Triclinic SrMo3W3S8 from first principles

SrMo3W3S8 was built from SrMo6S8 (R-3) by replacing 50% of the Mo by W in an ordered pattern.

How was it computed?
VASP relaxed the cell in r2SCAN, with PBE PAW potentials (S, Sr_sv, Mo_sv, W_sv), a 450 eV cutoff, Gaussian smearing of 0.1 eV. A copy was also relaxed with PBEsol (VASP) and the machine-learned potential MACE-MPA-0.

Computing times, on virtual CPUs of a shared Intel Xeon server
Method | k-points | One run
r2SCAN (VASP) | 5×5×5 | not given
r2SCAN (GPAW) | 5×5×5 | 9.5 min on 8 CPUs
PBEsol (VASP) | 5×5×5 | not given
mBEEF (VASP) | 5×5×5 | not given
MACE-MPA-0 | n/a | under 1 s on 1 CPU
One run is the wall time to compute the 15-atom cell from scratch, at fixed geometry with those k-points, plus any analysis of its bands, orbitals and charges, which differs between methods.

The formation energy's elemental references include the S8 molecule. The density of states is a broadened average over interpolated bands, and can be 20% or more from the value at the Fermi level itself.

Where are the atoms?
Triclinic, P1 (No. 1), with a = 6.576 Å, b = 6.622 Å, c = 6.685 Å, α = 89.6°, β = 89.8°, γ = 88.4°
S (0.744, 0.762, 0.755), (0.254, 0.239, 0.245), (0.383, 0.734, 0.125), (0.619, 0.268, 0.876), (0.739, 0.121, 0.378), (0.261, 0.877, 0.622), (0.129, 0.387, 0.743), (0.870, 0.615, 0.256)
Sr (0.001, 0.002, 0.998)
W (0.436, 0.583, 0.769), (0.563, 0.414, 0.232), (0.580, 0.766, 0.438)
Mo (0.420, 0.233, 0.562), (0.763, 0.438, 0.580), (0.237, 0.561, 0.421)

What does the calculation predict?
Property | r2SCAN | PBEsol | MACE-MPA-0
Formation energy (eV/atom) | −0.957 | −0.895 | −0.807
Volume per atom (Å³) | 19.40 | 18.38 | 19.17
Density of states within 0.4 eV of E_F (states/eV per atom) | 0.38 | 0.51 | n/a

It has no band gap in r2SCAN, and the states at the Fermi level are mainly W d and Mo d.

What is known of its stability?
Its r2SCAN energy of mixing from SrMo6S8 and SrW6S8 in the R-3 structure is −14 meV/atom.